Relaxed structures: HfZrTiSiO8

Biaxial strain was applied to HfZrTiSiO8 in the (110) plane. Positive strain is tensile. Indices refer to the conventional cell of the ordered crystal (I-4m2). The atoms and the rest of the lattice relaxed, so that the only stress is the imposed one.

HfZrTiSiO8 (I-4m2), -1% biaxial strain in the (110) plane, relaxed in PBE (VASP):
{"group": "F222", "cell": {"a": 6.152, "b": 9.442, "c": 9.65}, "sites": [["Hf", "4a", 0, 0, 0], ["O", "16k", 0.0507, 0.1528, 0.847], ["O", "16k", 0.1773, 0.0913, 0.4089], ["Si", "4b", 0, 0, 0.5], ["Ti", "4d", 0.25, 0.25, 0.75], ["Zr", "4c", 0.25, 0.25, 0.25]]}

HfZrTiSiO8 (I-4m2), +1% biaxial strain in the (110) plane, relaxed in PBE (VASP):
{"group": "F222", "cell": {"a": 6.276, "b": 9.425, "c": 9.633}, "sites": [["Hf", "4a", 0, 0, 0], ["O", "16k", 0.0513, 0.153, 0.153], ["O", "16k", 0.1763, 0.0912, 0.5913], ["Si", "4b", 0, 0, 0.5], ["Ti", "4c", 0.25, 0.25, 0.25], ["Zr", "4d", 0.25, 0.25, 0.75]]}

HfZrTiSiO8 (I-4m2), +2% biaxial strain in the (110) plane, relaxed in PBE (VASP):
{"group": "F222", "cell": {"a": 6.338, "b": 9.314, "c": 9.728}, "sites": [["Hf", "4a", 0, 0, 0], ["O", "16k", 0.0517, 0.1531, 0.153], ["O", "16k", 0.1756, 0.0912, 0.5915], ["Si", "4b", 0, 0, 0.5], ["Ti", "4c", 0.25, 0.25, 0.25], ["Zr", "4d", 0.25, 0.25, 0.75]]}

HfZrTiSiO8 (I-4m2), +2% biaxial strain in the (110) plane, other dimensions held, relaxed in PBE (VASP):
{"group": "F222", "cell": {"a": 6.338, "b": 9.537, "c": 9.728}, "sites": [["Hf", "4a", 0, 0, 0], ["O", "16k", 0.0516, 0.1532, 0.1533], ["O", "16k", 0.1761, 0.0908, 0.5908], ["Si", "4b", 0, 0, 0.5], ["Ti", "4c", 0.25, 0.25, 0.25], ["Zr", "4d", 0.25, 0.25, 0.75]]}
